PtAg4Sn (C2/m)

PtAg4Sn was derived from PdAg4Sn (C2/m) by replacing Pd by Au, then replacing Au by Pt.

Method
Our DFT code relaxed the cell in r2SCAN, with our DFT code's soft PAW datasets, plane waves to 500 eV, Gaussian smearing of 0.1 eV. A copy was also relaxed with the hybrid HSE06 (our DFT code), PBEsol (our DFT code) and the machine-learned potential PET-OMat-S.

Computing times, on virtual CPUs of a shared AMD EPYC server
Method | k-points | One run
r2SCAN (our DFT code) | 9×9×6 | 80 s on 1 CPU
r2SCAN (VASP) | 9×9×6 | not given
PBEsol (our DFT code) | 9×9×6 | 58 s on 1 CPU
r2SCAN (our DFT code, second run) | 9×9×6 | 45 s on 1 CPU
HSE06 (our DFT code) | 7×7×5 | 78 s on 4 CPUs
PET-OMat-S | n/a | under 1 s on 1 CPU
One run is the wall time to compute the 6-atom cell from scratch, at fixed geometry with those k-points, plus any analysis of its bands, orbitals and charges, which differs between methods.

HSE06 tends to make a metal's bands too wide and its moments too large, so a GGA is often nearer to measurement. The density of states is a broadened average over interpolated bands, and can be 20% or more from the value at the Fermi level itself.

Structure
Monoclinic, C2/m (No. 12), with a = 9.347 Å, b = 4.348 Å, c = 5.561 Å, β = 110.0°
Pt 2a (0, 0, 0)
Ag 4i (0.330, 0, 0.163), 4i (0.665, 0, 0.327)
Sn 2c (0, 0, 1/2)

Stability
At 0 K, r2SCAN finds no imaginary vibration at the zone centre.

Properties
Property | Method and value
Formation energy (eV/atom) | r2SCAN gives −0.044, HSE06 gives −0.089, PBEsol gives −0.069, PET-OMat-S gives −0.064
Volume per atom (Å³) | r2SCAN gives 17.70, HSE06 gives 17.85, PBEsol gives 17.13, PET-OMat-S gives 18.20
Bulk modulus (GPa) | HSE06 gives 107, PBEsol gives 129, PET-OMat-S gives 97
Density of states at E_F (states/eV per atom) | r2SCAN gives 0.28, HSE06 gives 0.26, PBEsol gives 0.30
Shear modulus (GPa) | PBEsol gives 31, PET-OMat-S gives 24
Debye temperature from elasticity (K) | PBEsol gives 208, PET-OMat-S gives 186
Highest phonon at Γ (cm⁻¹) | r2SCAN gives 176, HSE06 gives 174, PBEsol gives 182, PET-OMat-S gives 166

It has no band gap in r2SCAN. It has none in HSE06 either. With 12×12×9 k-points in place of 9×9×6, r2SCAN gives a density of states at E_F of 0.32 states/eV per atom.